Relaxed structures: Cr3FeB2

In Cr3FeB2, a fraction x of the Fe atoms was replaced by Co. Every composition used one cell of 12 atoms with 2 of these sites, and the atoms and the lattice relaxed.

Cr3FeB2 (Fmm2), spin-polarized, relaxed in PBEsol (VASP):
{"group": "Fmm2", "cell": {"a": 4.176, "b": 7.106, "c": 7.188}, "sites": [["B", "8b", 0.25, 0.25, 0.4101], ["Cr", "4a", 0, 0, 0], ["Cr", "8c", 0, 0.1622, 0.6604], ["Fe", "4a", 0, 0, 0.3301]]}

Cr3CoB2 (Fmm2), relaxed in PBEsol (VASP):
{"group": "Fmm2", "cell": {"a": 4.172, "b": 7.079, "c": 7.209}, "sites": [["B", "8b", 0.25, 0.25, 0.4101], ["Co", "4a", 0, 0, 0.33], ["Cr", "4a", 0, 0, 0.9997], ["Cr", "8c", 0, 0.1603, 0.6606]]}
